Tetragonal Mg2TiVIr2Zn2 from first principles

Mg2TiVIr2Zn2 was derived from MgTiIrZn (F-43m) by making a 1 + 1 superlattice of Ti and V (110) planes.

Method
We optimised the atoms and lattice with plane-wave r2SCAN in VASP, keeping the symmetry. For comparison we relaxed it with the hybrid HSE06 (our DFT code), PBEsol (VASP) and the machine-learned potential SevenNet-0.

Computing times, on virtual CPUs of a shared AMD EPYC server
Method | k-points | One run
r2SCAN (VASP) | 9×9×7 | not given
PBEsol (VASP) | 9×9×7 | not given
LAK (VASP) | 9×9×7 | not given
HSE06 (our DFT code) | 9×9×7 | 74 s on 8 CPUs
SevenNet-0 | n/a | under 1 s on 1 CPU
One run is the wall time to compute the 8-atom cell from scratch, at fixed geometry with those k-points, plus any analysis of its bands, orbitals and charges, which differs between methods.

Optical values are for the mean permittivity over polarisations, from direct transitions, broadened by 0.1 eV or more, and lack excitons, local fields and phonons. They have a k-mesh of their own (14×14×10), which can leave them a few per cent off. Free electrons have Gaussian fillings of 0.2 eV here, and an assumed damping of 0.1 eV. In tests on known metals, the reflectance of orange or red light was typically 5 points off, but up to 30 in coloured ones such as copper and gold. In tests on known crystals, the index and extinction at 193 nm were typically 0.1 off, and at times 0.6. HSE06 tends to make a metal's bands too wide and its moments too large, so a GGA is often nearer to measurement. The density of states is a broadened average over interpolated bands, and can be 20% or more from the value at the Fermi level itself.

Properties
Property | r2SCAN | HSE06 | PBEsol | SevenNet-0
Formation energy (eV/atom) | −0.421 | −0.398 | −0.336 | −0.347
Volume per atom (Å³) | 14.69 | 14.66 | 14.50 | 15.15
Reflectance at 589 nm (%) | 60.2 | n/a | 58.5 | n/a
Refractive index at 589 nm | 3.20 | n/a | 3.00 | n/a
Extinction coefficient at 193 nm | 2.00 | n/a | 2.03 | n/a
Density of states within 0.4 eV of E_F (states/eV per atom) | 0.56 | 0.45 | 0.61 | n/a

It has no band gap in r2SCAN, and the states at the Fermi level are mainly V d, Ti d and Ir d. It has none in HSE06 either.

Stability
At 0 K, LDA in our DFT code finds no imaginary vibration at the zone centre, though SevenNet-0 finds it unstable, with imaginary vibration at the zone centre (down to 54i cm⁻¹).

Structure
Tetragonal, P-4m2 (No. 115), with a = 4.363 Å, c = 6.176 Å
Mg 1a (0, 0, 0), 1c (1/2, 1/2, 1/2)
V 1d (0, 0, 1/2)
Ti 1b (1/2, 1/2, 0)
Zn 2g (0, 1/2, 0.258)
Ir 2g (1/2, 0, 0.261)